Tetragonal TiZr4Zn3 from first principles

TiZr4Zn3 was modelled from HfZr4Zn3 (P4/mmm) by replacing Hf by Ti.

How was it computed?
We optimised the atoms and lattice with plane-wave PBEsol in our DFT code, keeping the symmetry. For comparison we relaxed it with the machine-learned potential PET-OMat-S.

Computing times, on virtual CPUs of a shared AMD EPYC server
Method | k-points | One run
PBEsol (our DFT code) | 11×11×2 | 31 s on 1 CPU
r2SCAN-L (VASP) | 11×11×2 | not given
r2SCAN (GPAW) | 11×11×2 | not given
HSE06 (our DFT code) | 9×9×2 | 39 s on 4 CPUs
PET-OMat-S | n/a | under 1 s on 1 CPU
One run is the wall time to compute the 8-atom cell from scratch, at fixed geometry with those k-points, plus any analysis of its bands, orbitals and charges, which differs between methods.

PBEsol: This metal's shear constants change too much with the k-mesh or smearing to give. The resistivity is only the part that phonons cause in a perfect, ordered crystal, by the Boltzmann equation with harmonic phonons and no thermal expansion. In tests, half of 74 compounds measured 1.1 to 2 times r2SCAN's value, or 1.2 to 2.1 times PBEsol's, in part from their defects. A quarter measured more, carbides often several times as much, and a few about a third less than was computed. The mean over directions is the inverse of the mean conductivity, and is near a polycrystal's value. The k-mesh alone can make changes of about 3% in the density of states, so its trend here is hardly resolved.

Where are the atoms?
The crystal is tetragonal (P4/mmm). Its primitive cell in POSCAR format:
TiZr4Zn3
1.0
3.1064 0 0
0 3.1064 0
0 0 15.1931
Zn Zr Ti
3 4 1
Direct
0 0 0.5
0 0 0.2567
0 0 0.7433
0.5 0.5 0.1316
0.5 0.5 0.8684
0.5 0.5 0.3775
0.5 0.5 0.6225
0 0 0

What does the calculation predict?
Method | Formation energy (eV/atom) | Volume per atom (Å³) | Resistivity from phonons at 300 K (mean over directions), in μΩ cm | Bulk modulus (GPa)
PBEsol | −0.204 | 18.33 | 71.3 | 112
PET-OMat-S | −0.200 | 19.15 | n/a | 96

It has no band gap in PBEsol, and the states at the Fermi level are mainly Zr d. It has none in HSE06 either.

What is known of its stability?
At 0 K, PBEsol finds no imaginary vibration in a supercell of 256 atoms.